LuScSiGeO7 (P1)

This crystal was derived from LuScSi2O7 (C2; itself made from Lu2Si2O7 by substitution) by replacing 50% of the Si by Ge in an ordered pattern.

How was it computed?
PBEsol: plane-wave DFT, gave the structure
HSE06: hybrid DFT, at the PBEsol geometry
MACE-MPA-0: machine-learned potential, relaxed for itself

Computing times, on virtual CPUs of a shared Intel Xeon (Granite Rapids) server
Method | k-points | One run
PBEsol | 5×5×6 | 3.2 min on 1 CPU
r2SCAN | 5×5×6 | 2.1 min on 1 CPU
HSE06 | 3×3×3 | 2.8 min on 2 CPUs
MACE-MPA-0 | n/a | under 1 s on 1 CPU
One run is the wall time to compute the 11-atom cell from scratch, at fixed geometry with those k-points, plus any analysis of its bands, orbitals and charges, which differs between methods.

What does the calculation predict?
Property | Method and value
Band gap (eV) | PBEsol gives 4.51, HSE06 gives 6.42
Formation energy (eV/atom) | PBEsol gives −2.935, MACE-MPA-0 gives −3.077
Volume per atom (Å³) | PBEsol gives 12.39, MACE-MPA-0 gives 12.74
Bulk modulus (GPa) | MACE-MPA-0 gives 145
Harmonic-mean electron mass (m_e) | PBEsol gives 0.487

In PBEsol the valence edge is mainly O p.

What is known of its stability?
At 0 K, MACE-MPA-0 finds no imaginary vibration in a supercell of 22 atoms. Its PBEsol energy of mixing from LuScSi2O7 and LuScGe2O7 in the C2 structure is +6 meV/atom.

Where are the atoms?
The crystal is triclinic (P1). Its primitive cell in extended XYZ format, in Å:
11
Lattice="3.3518 -4.375 -0.0134 3.3041 4.3385 0.008 -0.9917 0.0168 4.7027" pbc="T T T"
O 1.462 -1.314 0.987
O 4.158 -1.429 3.731
O 4.369 1.462 3.705
O 1.228 1.368 1.048
O 2.872 4.012 2.418
O 1.965 0.04 3.332
O 3.778 0.022 1.211
Ge 4.542 -0.011 2.777
Si 1.101 -0.013 1.933
Sc 3.331 -1.638 0.017
Lu 2.324 1.748 4.686

Lu has 6 O at 2.15 to 2.37 Å; Sc has 6 O at 2.06 to 2.20 Å; Si has 4 O at 1.64 to 1.65 Å.